Relaxed structures: ZnTiO3

In ZnTiO3, one Zn atom in 14 was replaced by V or Ir. All runs used one cell of 70 atoms, in which the atoms and the lattice relaxed.

V substituting for Zn in ZnTiO3 (R-3), 1 in 14, spin-polarized, relaxed in r2SCAN:
{"group": "R3", "cell": {"a": 13.421, "c": 13.873}, "sites": [["O", "9b", 0.002, 0.6559, 0.5875], ["O", "9b", 0.0125, 0.3353, 0.7461], ["O", "9b", 0.0347, 0.4745, 0.9214], ["O", "9b", 0.0363, 0.1301, 0.7479], ["O", "9b", 0.0458, 0.1542, 0.0796], ["O", "9b", 0.0495, 0.4655, 0.2549], ["O", "9b", 0.0582, 0.4891, 0.5877], ["O", "9b", 0.0606, 0.1445, 0.4125], ["O", "9b", 0.1301, 0.0937, 0.2543], ["O", "9b", 0.1313, 0.7486, 0.0792], ["O", "9b", 0.1415, 0.7729, 0.4126], ["O", "9b", 0.1446, 0.0839, 0.5873], ["O", "9b", 0.1518, 0.1068, 0.9213], ["O", "9b", 0.1561, 0.7636, 0.7456], ["Ti", "3a", 0, 0, 0.3541], ["Ti", "3a", 0, 0, 0.6449], ["Ti", "9b", 0.0471, 0.8091, 0.3127], ["Ti", "9b", 0.0477, 0.81, 0.0207], ["Ti", "9b", 0.142, 0.4277, 0.3539], ["Ti", "9b", 0.1436, 0.4296, 0.6457], ["V", "3a", 0, 0, 0.8484], ["Zn", "3a", 0, 0, 0.1391], ["Zn", "9b", 0.0478, 0.8099, 0.5273], ["Zn", "9b", 0.048, 0.8076, 0.8065], ["Zn", "9b", 0.1425, 0.4288, 0.8606], ["Zn", "9b", 0.1433, 0.4288, 0.1393]]}

V substituting for Zn in ZnTiO3 (R-3), 1 in 14, spin-polarized, relaxed in PBEsol:
{"group": "R3", "cell": {"a": 13.389, "c": 13.806}, "sites": [["O", "9b", 0.0027, 0.6561, 0.5872], ["O", "9b", 0.0127, 0.3358, 0.7461], ["O", "9b", 0.0344, 0.4744, 0.9215], ["O", "9b", 0.0347, 0.1286, 0.7504], ["O", "9b", 0.0455, 0.1542, 0.0798], ["O", "9b", 0.0498, 0.4661, 0.2551], ["O", "9b", 0.0576, 0.489, 0.5876], ["O", "9b", 0.0609, 0.1447, 0.4125], ["O", "9b", 0.1301, 0.0936, 0.2541], ["O", "9b", 0.1313, 0.7486, 0.0793], ["O", "9b", 0.1412, 0.7724, 0.4127], ["O", "9b", 0.1446, 0.0837, 0.5876], ["O", "9b", 0.1482, 0.1043, 0.9205], ["O", "9b", 0.1561, 0.7637, 0.7448], ["Ti", "3a", 0, 0, 0.3537], ["Ti", "3a", 0, 0, 0.646], ["Ti", "9b", 0.0469, 0.8088, 0.313], ["Ti", "9b", 0.048, 0.8104, 0.0201], ["Ti", "9b", 0.1419, 0.4276, 0.3536], ["Ti", "9b", 0.1438, 0.43, 0.6457], ["V", "3a", 0, 0, 0.848], ["Zn", "3a", 0, 0, 0.1388], ["Zn", "9b", 0.0475, 0.8099, 0.5273], ["Zn", "9b", 0.0483, 0.8075, 0.8062], ["Zn", "9b", 0.1424, 0.429, 0.8605], ["Zn", "9b", 0.1433, 0.4289, 0.139]]}

V substituting for Zn in ZnTiO3 (R-3), 1 in 14, spin-polarized, relaxed in HSE06:
{"group": "R3", "cell": {"a": 13.411, "c": 13.923}, "sites": [["O", "9b", 0.0011, 0.6549, 0.5884], ["O", "9b", 0.0128, 0.3345, 0.7454], ["O", "9b", 0.0343, 0.4748, 0.9222], ["O", "9b", 0.0361, 0.1302, 0.7456], ["O", "9b", 0.0465, 0.1551, 0.0788], ["O", "9b", 0.0488, 0.4643, 0.2556], ["O", "9b", 0.0594, 0.4895, 0.5886], ["O", "9b", 0.0607, 0.144, 0.4117], ["O", "9b", 0.1297, 0.0942, 0.2551], ["O", "9b", 0.1305, 0.7483, 0.0783], ["O", "9b", 0.1421, 0.7738, 0.4118], ["O", "9b", 0.144, 0.0831, 0.5878], ["O", "9b", 0.1547, 0.1086, 0.9227], ["O", "9b", 0.1563, 0.7631, 0.7454], ["Ti", "3a", 0, 0, 0.3532], ["Ti", "3a", 0, 0, 0.6449], ["Ti", "9b", 0.0473, 0.8093, 0.3136], ["Ti", "9b", 0.0474, 0.8098, 0.02], ["Ti", "9b", 0.1418, 0.4276, 0.3532], ["Ti", "9b", 0.1438, 0.4296, 0.6466], ["V", "3a", 0, 0, 0.8488], ["Zn", "3a", 0, 0, 0.1382], ["Zn", "9b", 0.0479, 0.8081, 0.8058], ["Zn", "9b", 0.0481, 0.8098, 0.5281], ["Zn", "9b", 0.1426, 0.4286, 0.8616], ["Zn", "9b", 0.1433, 0.4287, 0.1385]]}

Ir substituting for Zn in ZnTiO3 (R-3), 1 in 14, spin-polarized, relaxed in r2SCAN:
{"group": "R3", "cell": {"a": 13.437, "c": 13.871}, "sites": [["Ir", "3a", 0, 0, 0.1557], ["O", "9b", 0.0023, 0.3459, 0.5873], ["O", "9b", 0.0136, 0.6778, 0.7459], ["O", "9b", 0.035, 0.5614, 0.9203], ["O", "9b", 0.0366, 0.9063, 0.7456], ["O", "9b", 0.0445, 0.8958, 0.0791], ["O", "9b", 0.0491, 0.5837, 0.2538], ["O", "9b", 0.0606, 0.9159, 0.4124], ["O", "9b", 0.0607, 0.5707, 0.5889], ["O", "9b", 0.1318, 0.0392, 0.2512], ["O", "9b", 0.1325, 0.3831, 0.0783], ["O", "9b", 0.1415, 0.3682, 0.4116], ["O", "9b", 0.1444, 0.0609, 0.5875], ["O", "9b", 0.1542, 0.0455, 0.9199], ["O", "9b", 0.1555, 0.3911, 0.7456], ["Ti", "3a", 0, 0, 0.3556], ["Ti", "3a", 0, 0, 0.6464], ["Ti", "9b", 0.0479, 0.2379, 0.0207], ["Ti", "9b", 0.0491, 0.2409, 0.3134], ["Ti", "9b", 0.1422, 0.7135, 0.3533], ["Ti", "9b", 0.1448, 0.7161, 0.6462], ["Zn", "3a", 0, 0, 0.8615], ["Zn", "9b", 0.0467, 0.2375, 0.806], ["Zn", "9b", 0.0471, 0.2373, 0.5274], ["Zn", "9b", 0.1382, 0.7157, 0.8601], ["Zn", "9b", 0.143, 0.7142, 0.139]]}

Ir substituting for Zn in ZnTiO3 (R-3), 1 in 14, spin-polarized, relaxed in PBEsol:
{"group": "R3", "cell": {"a": 13.408, "c": 13.811}, "sites": [["Ir", "3a", 0, 0, 0.8438], ["O", "9b", 0.0028, 0.6558, 0.5872], ["O", "9b", 0.0126, 0.336, 0.746], ["O", "9b", 0.0347, 0.4747, 0.9217], ["O", "9b", 0.0392, 0.1325, 0.75], ["O", "9b", 0.0453, 0.1541, 0.0801], ["O", "9b", 0.05, 0.4661, 0.255], ["O", "9b", 0.0574, 0.4887, 0.5876], ["O", "9b", 0.0612, 0.1446, 0.4126], ["O", "9b", 0.1303, 0.0936, 0.2543], ["O", "9b", 0.1319, 0.7494, 0.0796], ["O", "9b", 0.1405, 0.772, 0.4131], ["O", "9b", 0.1445, 0.0837, 0.5879], ["O", "9b", 0.1471, 0.103, 0.9204], ["O", "9b", 0.157, 0.7627, 0.744], ["Ti", "3a", 0, 0, 0.3533], ["Ti", "3a", 0, 0, 0.6463], ["Ti", "9b", 0.0468, 0.8088, 0.3137], ["Ti", "9b", 0.0496, 0.8116, 0.0199], ["Ti", "9b", 0.1415, 0.4257, 0.353], ["Ti", "9b", 0.1435, 0.429, 0.6459], ["Zn", "3a", 0, 0, 0.1383], ["Zn", "9b", 0.0472, 0.81, 0.5281], ["Zn", "9b", 0.0491, 0.804, 0.8063], ["Zn", "9b", 0.1424, 0.4294, 0.8605], ["Zn", "9b", 0.1433, 0.4295, 0.1391]]}

Ir substituting for Zn in ZnTiO3 (R-3), 1 in 14, spin-polarized, relaxed in HSE06:
{"group": "R3", "cell": {"a": 13.421, "c": 13.91}, "sites": [["Ir", "3a", 0, 0, 0.1555], ["O", "9b", 0.0018, 0.3464, 0.588], ["O", "9b", 0.0142, 0.6789, 0.7451], ["O", "9b", 0.0344, 0.5608, 0.9209], ["O", "9b", 0.0357, 0.9057, 0.7447], ["O", "9b", 0.0447, 0.8959, 0.0781], ["O", "9b", 0.0484, 0.5837, 0.2546], ["O", "9b", 0.0608, 0.9166, 0.4117], ["O", "9b", 0.0615, 0.5715, 0.5898], ["O", "9b", 0.1302, 0.038, 0.2518], ["O", "9b", 0.1317, 0.3823, 0.0776], ["O", "9b", 0.142, 0.3679, 0.4107], ["O", "9b", 0.1439, 0.0612, 0.5883], ["O", "9b", 0.1553, 0.046, 0.9206], ["O", "9b", 0.1557, 0.3921, 0.7449], ["Ti", "3a", 0, 0, 0.3557], ["Ti", "3a", 0, 0, 0.6474], ["Ti", "9b", 0.048, 0.2377, 0.0199], ["Ti", "9b", 0.0489, 0.2408, 0.314], ["Ti", "9b", 0.1422, 0.7137, 0.3524], ["Ti", "9b", 0.1448, 0.7163, 0.6471], ["Zn", "3a", 0, 0, 0.8626], ["Zn", "9b", 0.0467, 0.2374, 0.8051], ["Zn", "9b", 0.0469, 0.2373, 0.5281], ["Zn", "9b", 0.1387, 0.7157, 0.8611], ["Zn", "9b", 0.1426, 0.7143, 0.1384]]}
